Relaxed structures: BaIrAs2

Films of BaIrAs2 were cut with (001) or (100) faces. Each has the bulk's composition, and bare surfaces. Indices refer to the conventional cell of the ordered crystal (Cmcm). The in-plane lattice was held at the bulk's, and all atoms relaxed.

The (001) surface of BaIrAs2 (Cmcm), 11.3 Å film, relaxed in r2SCAN:
20
Lattice="8.9552 -0.0016 0 -1.2055 4.489 0 0 0 22.0413" pbc="T T F"
As 4.016 1.078 6.432
Ba 5.991 4.015 6.416
As 0.157 2.448 6.598
Ir 2.48 3.072 6.613
Ir 5.175 1.39 8.651
As 7.579 2.035 8.651
As 3.625 3.38 8.749
Ba 1.732 0.465 8.799
As 4.274 1.148 11.021
As 0.313 2.49 11.021
Ir 2.674 3.124 11.021
Ba 6.116 4.049 11.021
Ba 1.732 0.465 13.242
As 3.625 3.38 13.293
Ir 5.175 1.39 13.39
As 7.579 2.035 13.39
As 0.157 2.448 15.443
Ir 2.48 3.072 15.428
As 4.016 1.078 15.609
Ba 5.991 4.015 15.626

The (001) surface of BaIrAs2 (Cmcm), 11.3 Å film, relaxed in PBEsol:
20
Lattice="8.8498 0.0001 0 -1.1904 4.433 0 0 0 22.0413" pbc="T T F"
As 3.981 1.069 6.469
Ba 5.915 3.965 6.492
As 0.149 2.416 6.646
Ir 2.454 3.035 6.635
Ir 5.138 1.38 8.681
As 7.522 2.02 8.705
Ba 1.728 0.464 8.824
As 3.582 3.338 8.779
As 4.211 1.131 11.021
As 0.246 2.442 11.021
Ir 2.599 3.074 11.021
Ba 6.016 3.992 11.021
Ba 1.728 0.464 13.217
As 7.522 2.02 13.336
As 3.582 3.338 13.263
Ir 5.138 1.38 13.36
As 0.149 2.416 15.395
Ir 2.454 3.035 15.406
Ba 5.915 3.965 15.549
As 3.981 1.069 15.572

The (100) surface of BaIrAs2 (Cmcm), 11.5 Å film, relaxed in r2SCAN:
40
Lattice="17.2968 0 0 0 4.5706 0 0 0 22.1803" pbc="T T F"
As 16.523 1.143 6.227
As 0.774 3.428 6.227
As 4.099 1.143 6.446
As 13.198 3.428 6.446
Ba 10.779 1.143 6.482
Ba 6.518 3.428 6.482
Ir 14.194 1.143 6.652
Ir 3.103 3.428 6.652
As 7.749 1.143 8.601
As 9.548 3.428 8.601
Ir 5.303 1.143 8.747
Ir 11.994 3.428 8.747
Ba 1.72 1.143 8.78
As 13.028 1.143 8.805
As 4.269 3.428 8.805
Ba 15.576 3.428 8.78
As 4.334 1.143 11.09
Ba 10.401 1.143 11.09
Ir 14.001 1.143 11.09
As 16.478 1.143 11.09
As 0.819 3.428 11.09
Ir 3.296 3.428 11.09
Ba 6.896 3.428 11.09
As 12.962 3.428 11.09
Ba 1.72 1.143 13.401
Ir 5.303 1.143 13.434
As 13.028 1.143 13.375
As 4.269 3.428 13.375
Ir 11.994 3.428 13.434
Ba 15.576 3.428 13.401
As 7.749 1.143 13.579
As 9.548 3.428 13.579
Ir 14.194 1.143 15.528
Ir 3.103 3.428 15.528
As 4.099 1.143 15.735
Ba 10.779 1.143 15.698
Ba 6.518 3.428 15.698
As 13.198 3.428 15.735
As 16.523 1.143 15.953
As 0.774 3.428 15.953

The (100) surface of BaIrAs2 (Cmcm), 11.5 Å film, relaxed in PBEsol:
40
Lattice="17.094 0 0 0 4.5207 0 0 0 22.1803" pbc="T T F"
As 16.348 1.13 6.279
As 0.746 3.391 6.279
As 4.078 1.13 6.488
Ba 10.64 1.13 6.536
Ba 6.454 3.391 6.536
As 13.016 3.391 6.488
Ir 14.016 1.13 6.697
Ir 3.078 3.391 6.697
As 7.734 1.13 8.632
As 9.36 3.391 8.632
Ba 1.734 1.13 8.801
Ir 5.293 1.13 8.772
As 12.85 1.13 8.846
As 4.244 3.391 8.846
Ir 11.801 3.391 8.772
Ba 15.36 3.391 8.801
As 4.287 1.13 11.09
Ba 10.288 1.13 11.09
Ir 13.88 1.13 11.09
As 16.34 1.13 11.09
As 0.754 3.391 11.09
Ir 3.214 3.391 11.09
Ba 6.806 3.391 11.09
As 12.807 3.391 11.09
As 12.85 1.13 13.335
As 4.244 3.391 13.335
Ba 1.734 1.13 13.38
Ir 5.293 1.13 13.409
Ir 11.801 3.391 13.409
Ba 15.36 3.391 13.38
As 7.734 1.13 13.548
As 9.36 3.391 13.548
Ir 14.016 1.13 15.484
Ir 3.078 3.391 15.484
Ba 10.64 1.13 15.645
Ba 6.454 3.391 15.645
As 4.078 1.13 15.692
As 13.016 3.391 15.692
As 16.348 1.13 15.901
As 0.746 3.391 15.901
